Relaxed structures: Ga2AlAs3

Biaxial strain was applied to Ga2AlAs3 in the (001) plane. Positive strain is tensile. The atoms and the rest of the lattice relaxed, so that the only stress is the imposed one.

Ga2AlAs3 (I-4m2), +1% biaxial strain in the (001) plane, relaxed in PBE (VASP):
{"group": "I-4m2", "cell": {"a": 4.107, "c": 17.032}, "sites": [["Al", "2a", 0, 0, 0], ["As", "2c", 0, 0.5, 0.25], ["As", "4f", 0, 0.5, 0.5826], ["Ga", "4e", 0, 0, 0.3335]]}

Ga2AlAs3 (I-4m2), +2% biaxial strain in the (001) plane, relaxed in PBE (VASP):
{"group": "I-4m2", "cell": {"a": 4.148, "c": 16.877}, "sites": [["Al", "2a", 0, 0, 0], ["As", "2c", 0, 0.5, 0.25], ["As", "4f", 0, 0.5, 0.5825], ["Ga", "4e", 0, 0, 0.3335]]}

Ga2AlAs3 (I-4m2), +3% biaxial strain in the (001) plane, relaxed in PBE (VASP):
{"group": "I-4m2", "cell": {"a": 4.188, "c": 16.719}, "sites": [["Al", "2a", 0, 0, 0], ["As", "2c", 0, 0.5, 0.25], ["As", "4f", 0, 0.5, 0.5824], ["Ga", "4e", 0, 0, 0.3336]]}

Ga2AlAs3 (I-4m2), +3% biaxial strain in the (001) plane, other dimensions held, relaxed in PBE (VASP):
{"group": "I-4m2", "cell": {"a": 4.188, "c": 17.185}, "sites": [["Al", "2a", 0, 0, 0], ["As", "2c", 0, 0.5, 0.25], ["As", "4f", 0, 0.5, 0.5825], ["Ga", "4e", 0, 0, 0.3336]]}
